Relaxed structures: MgI2

One point defect at a time was put into MgI2: Mg vacancy; Mg-on-I antisite. The perfect cell has 27 atoms. Its lattice was held, and the atoms relaxed.

A neutral Mg vacancy in MgI2 (P-3m1), 27-atom cell, spin-polarized, relaxed in PBE+D3(BJ) (VASP):
{"group": "R-3m", "cell": {"a": 12.363, "c": 20.478}, "sites": [["I", "18h", 0.1078, 0.5539, 0.5839], ["I", "18h", 0.1108, 0.2216, 0.5844], ["I", "18h", 0.111, 0.5555, 0.9185], ["Mg", "6c", 0, 0, 0.3331], ["Mg", "18f", 0, 0.3299, 0]]}

A neutral Mg-on-I antisite in MgI2 (P-3m1), 27-atom cell, spin-polarized, relaxed in PBE+D3(BJ) (VASP):
{"group": "R3m", "cell": {"a": 12.363, "c": 20.478}, "sites": [["I", "3a", 0, 0, 0.0329], ["I", "3a", 0, 0, 0.3733], ["I", "9b", 0.1079, 0.2159, 0.8564], ["I", "9b", 0.109, 0.2179, 0.5398], ["I", "9b", 0.1099, 0.2198, 0.198], ["I", "18c", 0.0058, 0.3361, 0.0335], ["Mg", "3a", 0, 0, 0.6341], ["Mg", "9b", 0.1799, 0.0899, 0.7571], ["Mg", "9b", 0.2217, 0.1108, 0.4543], ["Mg", "9b", 0.2219, 0.4437, 0.7808]]}
